Trigonal Mg2Pb3 from first principles

This crystal was modelled from Mg2In3 (R-3m) by replacing In by Pb.

The geometry is from PBEsol (our DFT code, 420 eV cutoff) under symmetry constraints. Values from the hybrid HSE06 (our DFT code), the machine-learned potential PET-OMat-S and r2SCAN (our DFT code) follow a separate relaxation.

Computing times, on virtual CPUs of a shared AMD EPYC server
Method | k-points | One run
PBEsol (our DFT code) | 12×12×12 | 58 s on 1 CPU
r2SCAN (our DFT code) | 12×12×12 | 54 s on 1 CPU
r2SCAN-L (VASP) | 12×12×12 | not given
HISS (our DFT code) | 10×10×10 | 37 s on 16 CPUs
HSE06 (our DFT code) | 10×10×10 | 43 s on 16 CPUs
PET-OMat-S | n/a | under 1 s on 1 CPU
One run is the wall time to compute the 5-atom cell from scratch, at fixed geometry with those k-points, plus any analysis of its bands, orbitals and charges, which differs between methods.

HSE06 tends to make a metal's bands too wide and its moments too large, so a GGA is often nearer to measurement. The density of states is a broadened average over interpolated bands, and can be 20% or more from the value at the Fermi level itself.

data_Mg2Pb3
_symmetry_space_group_name_H-M 'R-3m'
_symmetry_Int_Tables_number 166
_cell_length_a 3.451
_cell_length_b 3.451
_cell_length_c 38.875
_cell_angle_alpha 90
_cell_angle_beta 90
_cell_angle_gamma 120
loop_
_atom_site_label
_atom_site_fract_x
_atom_site_fract_y
_atom_site_fract_z
Mg1 0 0 0.3976
Pb1 0 0 0
Pb2 0 0 0.2041

Property | PBEsol | HSE06 | PET-OMat-S | r2SCAN
Formation energy (eV/atom) | −0.040 | −0.034 | −0.015 | −0.035
Volume per atom (Å³) | 26.73 | 27.53 | 28.15 | 27.33
Bulk modulus (GPa) | n/a | n/a | 38 | n/a
Density of states at E_F (states/eV per atom) | 0.50 | 0.39 | n/a | 0.47
Highest phonon at Γ (cm⁻¹) | 195 | 215 | 189 | 198

It has no band gap in PBEsol, and the states at the Fermi level are mainly Pb p. It has none in HISS or HSE06 either.

At 0 K, PBEsol finds almost no stiffness against one strain, though PBEsol in the program VASP finds no imaginary vibration at the zone centre.